Relaxed structures: NiAl

The outermost plane of Al on both faces of a (110) film of NiAl was replaced by Si, Fe or Ga. The film has 8 atoms in its cell. They relaxed, at the in-plane lattice that an earlier step gave it.

A (110) film of NiAl, about 8 Å thick, relaxed in PBEsol (VASP):
8
Lattice="2.8619 0 0 0 4.0474 0 0 0 19.0801" pbc="T T F"
Al 0 2.024 6.426
Ni 1.431 0 6.603
Al 0 0 8.516
Ni 1.431 2.024 8.557
Ni 1.431 0 10.523
Al 0 2.024 10.564
Ni 1.431 2.024 12.477
Al 0 0 12.654

A (110) film of NiAl, about 8 Å thick, with Si for the outermost Al, relaxed in PBEsol (VASP):
8
Lattice="2.8619 0 0 0 4.0474 0 0 0 19.2228" pbc="T T F"
Ni 1.431 0 6.641
Si 0 2.024 6.635
Ni 1.431 2.024 8.54
Al 0 0 8.615
Al 0 2.024 10.608
Ni 1.431 0 10.682
Si 0 0 12.588
Ni 1.431 2.024 12.582

A (110) film of NiAl, about 8 Å thick, with Fe for the outermost Al, spin-polarized, relaxed in PBEsol (VASP):
8
Lattice="2.8619 0 0 0 4.0474 0 0 0 19.2228" pbc="T T F"
Fe 0 2.024 6.564
Ni 1.431 0 6.714
Al 0 0 8.626
Ni 1.431 2.024 8.554
Al 0 2.024 10.597
Ni 1.431 0 10.669
Ni 1.431 2.024 12.509
Fe 0 0 12.659

A (110) film of NiAl, about 8 Å thick, with Ga for the outermost Al, relaxed in PBEsol (VASP):
8
Lattice="2.8619 0 0 0 4.0474 0 0 0 19.2228" pbc="T T F"
Ga 0 2.024 6.466
Ni 1.431 0 6.659
Al 0 0 8.586
Ni 1.431 2.024 8.642
Ni 1.431 0 10.581
Al 0 2.024 10.637
Ni 1.431 2.024 12.564
Ga 0 0 12.757
